TiPdAgGa (F-43m)

The starting structure is that of TiPdZn2 (Fm-3m), with Zn replaced by equal parts of Ag and Ga in one ordered arrangement.

PBEsol: plane-wave DFT (VASP), gave the structure
PET-MAD-S 1.6: machine-learned potential, relaxed for itself

Computing times, on virtual CPUs of a shared server
Method | k-points | One run
PBEsol (VASP) | 11×11×11 | 40 s on 1 CPU
SCAN (VASP) | 11×11×11 | 78 s on 2 CPUs
PET-MAD-S 1.6 | n/a | under 1 s on 1 CPU
One run is the wall time to compute the 4-atom cell from scratch, at fixed geometry with those k-points, plus any analysis of its bands, orbitals and charges, which differs between methods.

A machine-learned potential finds that this structure, once disturbed, distorts and gains at least 29 meV per atom. The density of states is a broadened average over interpolated bands, and can be 20% or more from the value at the Fermi level itself. The Fermi velocity is from interpolated bands, which at times puts it 10 to 20% too low.

Property | PBEsol | PET-MAD-S 1.6
Formation energy (eV/atom) | −0.344 | −0.277
Volume per atom (Å³) | 15.22 | 15.58
Density of states at E_F (states/eV per atom) | 0.57 | n/a
Mean Fermi velocity (10⁵ m/s) | 3.1 | n/a

It has no band gap in PBEsol, and the states at the Fermi level are mainly Ti d and Pd d.

At 0 K, PET-MAD-S 1.6 finds almost no stiffness against one strain.

The crystal is cubic (F-43m). Its primitive cell in JSON:
{"lattice_angstrom": [[0.0, 3.1222, 3.1222], [3.1222, 0.0, 3.1222], [3.1222, 3.1222, 0.0]], "species": ["Ti", "Ga", "Pd", "Ag"], "fractional": [[0.0, 0.0, 0.0], [0.25, 0.25, 0.25], [0.5, 0.5, 0.5], [0.75, 0.75, 0.75]]}